Computed properties of Li2AgIrCl6 (P-3m1)

This crystal was modelled from Cs2NaIrCl6 (P-3m1) by replacing Na by Ag, then replacing Cs by Li.

How was it computed?
We optimised the atoms and lattice with plane-wave HSE06 in our DFT code, keeping the symmetry. For comparison we relaxed it with r2SCAN (our DFT code) and the machine-learned potential PET-OMat-S.

Computing times, on virtual CPUs of a shared AMD EPYC server
Method | k-points | One run
HSE06 (our DFT code) | 5×5×5 | 45 s on 4 CPUs
r2SCAN (our DFT code) | 5×5×5 | 56 s on 1 CPU
SCAN (VASP) | 5×5×5 | not given
HSE06+BSE (VASP) | 5×5×5 | not given
PET-OMat-S | n/a | under 1 s on 1 CPU
One run is the wall time to compute the 10-atom cell from scratch, at fixed geometry with those k-points, plus any analysis of its bands, orbitals and charges, which differs between methods. The time of a method with +BSE in its name includes its semilocal bands and screening, but not the run whose gap it borrows.

An atom moved by 1.8 Å as the cell relaxed, so its bonds may not be those that it was built with. A machine-learned potential finds that this structure, once disturbed, distorts and gains at least 64 meV per atom. Spin-orbit coupling is left out of the properties listed below, though the crystal holds Ir.

What does the calculation predict?
Property | HSE06 | r2SCAN | PET-OMat-S
Band gap (eV) | 3.47 | 2.22 | n/a
Formation energy (eV/atom) | −1.096 | −1.122 | −1.092
Volume per atom (Å³) | 29.88 | 28.89 | 30.21
Harmonic-mean electron mass (m_e) | n/a | 1.269 | n/a

In HSE06 the gap is indirect. TASK in the program GPAW has no result, as it didn't converge within the allowed steps. Excitons were added by the Bethe-Salpeter equation (HSE06+BSE, in VASP), on r2SCAN bands moved rigidly to the gap of HSE06. In tests, such excitons' binding energies lay 10 to 90% above those of published calculations. The ions are held still. In a polar crystal their screening weakens the real binding, at times severalfold if it is well under 1 eV. In HSE06+BSE, the lowest direct exciton's binding energy is 3.00 eV. The binding energy counts from the smallest direct gap, and that exciton is dark or weak.

What is known of its stability?
At 0 K, HSE06 finds it unstable, with imaginary vibration at the zone centre (down to 54i cm⁻¹).

Where are the atoms?
data_Li2AgIrCl6
_symmetry_space_group_name_H-M 'P-3m1'
_symmetry_Int_Tables_number 164
_cell_length_a 7.025
_cell_length_b 7.025
_cell_length_c 6.989
_cell_angle_alpha 90
_cell_angle_beta 90
_cell_angle_gamma 120
loop_
_atom_site_label
_atom_site_fract_x
_atom_site_fract_y
_atom_site_fract_z
Ag1 0 0 0
Cl1 0.1543 0.3087 0.298
Li1 0.3333 0.6667 0.4165
Ir1 0 0 0.5